Relaxed structures: NbIr

In NbIr, one Nb atom in 12 (site 2 of 2) was replaced by Fe, Ru or Pt. All runs used one cell of 24 atoms, in which the atoms and the lattice relaxed.

NbIr (Pmma), relaxed in r2SCAN+rVV10:
{"group": "Pmma", "cell": {"a": 13.694, "b": 2.852, "c": 4.834}, "sites": [["Ir", "2f", 0.25, 0.5, 0.5343], ["Ir", "4j", 0.0827, 0.5, 0.173], ["Nb", "2e", 0.25, 0, 0.0433], ["Nb", "4i", 0.0849, 0, 0.6702]]}

Fe substituting for Nb (site 2 of 2) in NbIr (Pmma), 1 in 12, spin-polarized, relaxed in r2SCAN:
24
Lattice="-0.0219 2.849 -4.8276 -0.0219 -2.849 -4.8276 -13.656 0 -0.0621" pbc="T T T"
Nb -10.253 0 -9.473
Nb -5.719 0 -8.094
Nb -1.086 0 -7.974
Ir -10.328 -1.411 -7.113
Ir -10.328 1.411 -7.113
Nb -8.005 0 -6.469
Fe -12.514 0 -6.447
Ir -5.728 -1.425 -5.684
Ir -1.116 -1.418 -5.662
Ir -5.728 1.425 -5.684
Ir -1.116 1.418 -5.662
Nb -3.448 0 -5.059
Nb -10.323 0 -4.723
Ir -12.544 -1.425 -4.063
Ir -12.544 1.425 -4.063
Ir -8 -1.415 -4.035
Ir -8 1.415 -4.035
Nb -5.68 0 -3.244
Nb -1.202 0 -3.249
Ir -3.398 -1.433 -2.603
Ir -3.398 1.433 -2.603
Nb -12.511 0 -1.68
Nb -8.025 0 -1.653
Nb -3.407 0 -0.224

Fe substituting for Nb (site 2 of 2) in NbIr (Pmma), 1 in 12, spin-polarized, relaxed in PBEsol:
24
Lattice="-0.0052 2.8201 -4.8024 -0.0052 -2.8201 -4.8024 -13.5695 0 -0.0149" pbc="T T T"
Nb -10.152 0 -9.456
Nb -5.661 0 -8.033
Nb -1.032 0 -7.913
Ir -10.245 -1.388 -7.081
Ir -10.245 1.388 -7.081
Fe -12.411 0 -6.397
Nb -7.94 0 -6.417
Ir -5.67 -1.41 -5.629
Ir -1.075 -1.393 -5.613
Ir -5.67 1.41 -5.629
Ir -1.075 1.393 -5.613
Nb -3.397 0 -4.983
Nb -10.272 0 -4.71
Ir -12.449 -1.412 -3.993
Ir -7.944 -1.398 -3.994
Ir -12.449 1.412 -3.993
Ir -7.944 1.398 -3.994
Nb -5.636 0 -3.203
Nb -1.188 0 -3.187
Ir -3.372 -1.421 -2.548
Ir -3.372 1.421 -2.548
Nb -12.429 0 -1.625
Nb -7.956 0 -1.622
Nb -3.374 0 -0.175

Fe substituting for Nb (site 2 of 2) in NbIr (Pmma), 1 in 12, spin-polarized, relaxed in r2SCAN+rVV10:
24
Lattice="-0.0211 2.8406 -4.8146 -0.0211 -2.8406 -4.8146 -13.6219 0 -0.0598" pbc="T T T"
Nb -10.226 0 -9.452
Nb -5.707 0 -8.075
Nb -1.081 0 -7.959
Ir -10.301 -1.407 -7.095
Ir -10.301 1.407 -7.095
Nb -7.986 0 -6.452
Fe -12.482 0 -6.431
Ir -5.712 -1.419 -5.667
Ir -5.712 1.419 -5.667
Ir -1.112 -1.412 -5.646
Ir -1.112 1.412 -5.646
Nb -3.436 0 -5.04
Nb -10.296 0 -4.712
Ir -12.511 -1.419 -4.049
Ir -7.979 -1.409 -4.022
Ir -12.511 1.419 -4.049
Ir -7.979 1.409 -4.022
Nb -5.666 0 -3.231
Nb -1.198 0 -3.236
Ir -3.39 -1.43 -2.594
Ir -3.39 1.43 -2.594
Nb -12.482 0 -1.67
Nb -8.002 0 -1.642
Nb -3.397 0 -0.221

Fe substituting for Nb (site 2 of 2) in NbIr (Pmma), 1 in 12, spin-polarized, relaxed in HSE06:
24
Lattice="-0.0602 2.8466 -4.811 -0.0602 -2.8466 -4.811 -13.6048 0 -0.1702" pbc="T T T"
Nb -10.258 0 -9.454
Nb -5.764 0 -8.093
Nb -1.151 0 -7.979
Ir -10.349 -1.425 -7.138
Ir -10.349 1.425 -7.138
Fe -12.53 0 -6.518
Nb -8.024 0 -6.51
Ir -5.754 -1.422 -5.705
Ir -1.173 -1.43 -5.678
Ir -5.754 1.422 -5.705
Ir -1.173 1.43 -5.678
Nb -3.516 0 -5.096
Nb -10.278 0 -4.764
Ir -12.519 -1.424 -4.157
Ir -12.519 1.424 -4.157
Ir -7.994 -1.413 -4.07
Ir -7.994 1.413 -4.07
Nb -5.675 0 -3.257
Nb -1.232 0 -3.309
Ir -3.393 -1.431 -2.633
Ir -3.393 1.431 -2.633
Nb -12.482 0 -1.784
Nb -8.001 0 -1.713
Nb -3.425 0 -0.268

Fe substituting for Nb (site 2 of 2) in NbIr (Pmma), 1 in 12, spin-polarized, relaxed in HSEsol:
24
Lattice="-0.0504 2.8268 -4.7817 -0.0504 -2.8268 -4.7817 -13.511 0 -0.1426" pbc="T T T"
Nb -10.174 0 -9.397
Nb -5.712 0 -8.034
Nb -1.128 0 -7.924
Ir -10.264 -1.413 -7.087
Ir -10.264 1.413 -7.087
Fe -12.429 0 -6.458
Nb -7.958 0 -6.458
Ir -5.702 -1.411 -5.658
Ir -5.702 1.411 -5.658
Ir -1.148 -1.417 -5.637
Ir -1.148 1.417 -5.637
Nb -3.465 0 -5.041
Nb -10.208 0 -4.728
Ir -12.426 -1.415 -4.107
Ir -12.426 1.415 -4.107
Ir -7.933 -1.402 -4.033
Ir -7.933 1.402 -4.033
Nb -1.215 0 -3.273
Nb -5.631 0 -3.227
Ir -3.368 -1.422 -2.601
Ir -3.368 1.422 -2.601
Nb -12.395 0 -1.75
Nb -7.944 0 -1.685
Nb -3.401 0 -0.25

Ru substituting for Nb (site 2 of 2) in NbIr (Pmma), 1 in 12, relaxed in r2SCAN:
24
Lattice="-0.0012 2.8384 -4.8366 -0.0012 -2.8384 -4.8366 -13.6957 0 -0.0035" pbc="T T T"
Nb -10.235 0 -9.513
Nb -5.703 0 -8.106
Nb -1.048 0 -7.946
Ir -10.303 -1.404 -7.13
Ir -10.303 1.404 -7.13
Nb -7.998 0 -6.488
Ru -12.524 0 -6.401
Ir -5.724 -1.417 -5.687
Ir -5.724 1.417 -5.687
Ir -1.112 -1.41 -5.615
Ir -1.112 1.41 -5.615
Nb -3.432 0 -5.028
Nb -10.366 0 -4.718
Ir -12.568 -1.424 -3.984
Ir -8.014 -1.407 -4.04
Ir -12.568 1.424 -3.984
Ir -8.014 1.407 -4.04
Nb -5.673 0 -3.244
Nb -1.186 0 -3.17
Ir -3.397 -1.43 -2.572
Ir -3.397 1.43 -2.572
Nb -12.525 0 -1.602
Nb -8.002 0 -1.65
Nb -3.451 0 -0.199

Ru substituting for Nb (site 2 of 2) in NbIr (Pmma), 1 in 12, relaxed in PBEsol:
24
Lattice="0.0003 2.8192 -4.8127 0.0003 -2.8192 -4.8127 -13.6159 0 0.0008" pbc="T T T"
Nb -10.174 0 -9.485
Nb -5.671 0 -8.054
Nb -1.047 0 -7.924
Ir -10.241 -1.395 -7.105
Ir -10.241 1.395 -7.105
Ru -12.453 0 -6.38
Nb -7.954 0 -6.443
Ir -5.685 -1.407 -5.646
Ir -1.1 -1.4 -5.596
Ir -5.685 1.407 -5.646
Ir -1.1 1.4 -5.596
Nb -3.406 0 -4.978
Nb -10.295 0 -4.705
Ir -12.489 -1.414 -3.973
Ir -7.963 -1.398 -4.009
Ir -12.489 1.414 -3.973
Ir -7.963 1.398 -4.009
Nb -5.644 0 -3.216
Nb -1.181 0 -3.164
Ir -3.383 -1.42 -2.543
Ir -3.383 1.42 -2.543
Nb -12.457 0 -1.601
Nb -7.955 0 -1.627
Nb -3.424 0 -0.174

Ru substituting for Nb (site 2 of 2) in NbIr (Pmma), 1 in 12, relaxed in r2SCAN+rVV10:
24
Lattice="-0.0012 2.8304 -4.8242 -0.0012 -2.8304 -4.8242 -13.6603 0 -0.0034" pbc="T T T"
Nb -10.209 0 -9.495
Nb -5.689 0 -8.081
Nb -1.046 0 -7.93
Ir -10.276 -1.4 -7.116
Ir -10.276 1.4 -7.116
Nb -7.978 0 -6.468
Ru -12.493 0 -6.387
Ir -5.708 -1.414 -5.669
Ir -5.708 1.414 -5.669
Ir -1.109 -1.406 -5.601
Ir -1.109 1.406 -5.601
Nb -3.423 0 -5.009
Nb -10.337 0 -4.709
Ir -12.534 -1.42 -3.977
Ir -7.992 -1.404 -4.028
Ir -12.534 1.42 -3.977
Ir -7.992 1.404 -4.028
Nb -5.661 0 -3.235
Nb -1.181 0 -3.164
Ir -3.389 -1.426 -2.562
Ir -3.389 1.426 -2.562
Nb -12.494 0 -1.599
Nb -7.982 0 -1.643
Nb -3.441 0 -0.194

Pt substituting for Nb (site 2 of 2) in NbIr (Pmma), 1 in 12, relaxed in r2SCAN:
24
Lattice="-0.0109 2.8431 -4.8374 -0.0109 -2.8431 -4.8374 -13.7171 0 -0.0311" pbc="T T T"
Nb -10.25 0 -9.556
Nb -5.724 0 -8.09
Nb -1.112 0 -7.997
Ir -10.321 -1.4 -7.16
Ir -10.321 1.4 -7.16
Nb -8.006 0 -6.485
Pt -12.565 0 -6.44
Ir -5.736 -1.418 -5.664
Ir -5.736 1.418 -5.664
Ir -1.135 -1.416 -5.645
Ir -1.135 1.416 -5.645
Nb -3.456 0 -5.029
Nb -10.328 0 -4.722
Ir -12.588 -1.426 -4.04
Ir -8.025 -1.409 -4.037
Ir -12.588 1.426 -4.04
Ir -8.025 1.409 -4.037
Nb -5.719 0 -3.209
Nb -1.207 0 -3.197
Ir -3.417 -1.43 -2.581
Ir -3.417 1.43 -2.581
Nb -12.564 0 -1.65
Nb -8.044 0 -1.638
Nb -3.445 0 -0.202

Pt substituting for Nb (site 2 of 2) in NbIr (Pmma), 1 in 12, relaxed in PBEsol:
24
Lattice="-0.0088 2.8245 -4.8134 -0.0088 -2.8245 -4.8134 -13.636 0 -0.0249" pbc="T T T"
Nb -10.194 0 -9.516
Nb -5.684 0 -8.046
Nb -1.107 0 -7.965
Ir -10.256 -1.392 -7.13
Ir -10.256 1.392 -7.13
Pt -12.489 0 -6.406
Nb -7.956 0 -6.448
Ir -5.701 -1.41 -5.634
Ir -1.127 -1.406 -5.616
Ir -5.701 1.41 -5.634
Ir -1.127 1.406 -5.616
Nb -3.431 0 -4.983
Nb -10.263 0 -4.707
Ir -12.509 -1.415 -4.016
Ir -7.975 -1.401 -4.013
Ir -12.509 1.415 -4.016
Ir -7.975 1.401 -4.013
Nb -5.681 0 -3.196
Nb -1.195 0 -3.183
Ir -3.398 -1.42 -2.553
Ir -3.398 1.42 -2.553
Nb -12.49 0 -1.635
Nb -7.996 0 -1.628
Nb -3.425 0 -0.18

Pt substituting for Nb (site 2 of 2) in NbIr (Pmma), 1 in 12, relaxed in r2SCAN+rVV10:
24
Lattice="-0.0107 2.8348 -4.8243 -0.0107 -2.8348 -4.8243 -13.6804 0 -0.0305" pbc="T T T"
Nb -10.225 0 -9.534
Nb -5.708 0 -8.063
Nb -1.108 0 -7.98
Ir -10.295 -1.396 -7.144
Ir -10.295 1.396 -7.144
Nb -7.984 0 -6.464
Pt -12.532 0 -6.424
Ir -5.721 -1.416 -5.648
Ir -1.131 -1.411 -5.631
Ir -5.721 1.416 -5.648
Ir -1.131 1.411 -5.631
Nb -3.446 0 -5.01
Nb -10.299 0 -4.713
Ir -12.554 -1.421 -4.03
Ir -8.003 -1.406 -4.025
Ir -12.554 1.421 -4.03
Ir -8.003 1.406 -4.025
Nb -5.705 0 -3.203
Nb -1.202 0 -3.189
Ir -3.408 -1.425 -2.569
Ir -3.408 1.425 -2.569
Nb -12.531 0 -1.644
Nb -8.023 0 -1.635
Nb -3.435 0 -0.195

Pt substituting for Nb (site 2 of 2) in NbIr (Pmma), 1 in 12, relaxed in HSE06:
24
Lattice="-0.0154 2.8313 -4.8174 -0.0154 -2.8313 -4.8174 -13.6466 0 -0.0439" pbc="T T T"
Nb -10.183 0 -9.541
Nb -5.712 0 -8.039
Nb -1.113 0 -7.967
Ir -10.281 -1.392 -7.152
Ir -10.281 1.392 -7.152
Nb -7.973 0 -6.462
Pt -12.506 0 -6.435
Ir -5.706 -1.412 -5.632
Ir -1.134 -1.409 -5.633
Ir -5.706 1.412 -5.632
Ir -1.134 1.409 -5.633
Nb -3.436 0 -5.012
Nb -10.274 0 -4.722
Ir -12.527 -1.421 -4.043
Ir -7.987 -1.404 -4.022
Ir -12.527 1.421 -4.043
Ir -7.987 1.404 -4.022
Nb -5.703 0 -3.179
Nb -1.209 0 -3.181
Ir -3.402 -1.424 -2.567
Ir -3.402 1.424 -2.567
Nb -12.505 0 -1.667
Nb -8.006 0 -1.64
Nb -3.435 0 -0.2

Pt substituting for Nb (site 2 of 2) in NbIr (Pmma), 1 in 12, relaxed in HSEsol:
24
Lattice="-0.014 2.8135 -4.7897 -0.014 -2.8135 -4.7897 -13.5675 0 -0.0399" pbc="T T T"
Nb -10.124 0 -9.488
Nb -5.68 0 -7.999
Nb -1.105 0 -7.922
Ir -10.22 -1.384 -7.11
Ir -10.22 1.384 -7.11
Pt -12.431 0 -6.395
Nb -7.929 0 -6.426
Ir -5.672 -1.4 -5.599
Ir -1.124 -1.401 -5.599
Ir -5.672 1.4 -5.599
Ir -1.124 1.401 -5.599
Nb -3.413 0 -4.973
Nb -10.213 0 -4.696
Ir -12.451 -1.413 -4.016
Ir -7.939 -1.392 -3.995
Ir -12.451 1.413 -4.016
Ir -7.939 1.392 -3.995
Nb -5.668 0 -3.155
Nb -1.201 0 -3.164
Ir -3.385 -1.417 -2.55
Ir -3.385 1.417 -2.55
Nb -12.434 0 -1.656
Nb -7.955 0 -1.622
Nb -3.413 0 -0.197
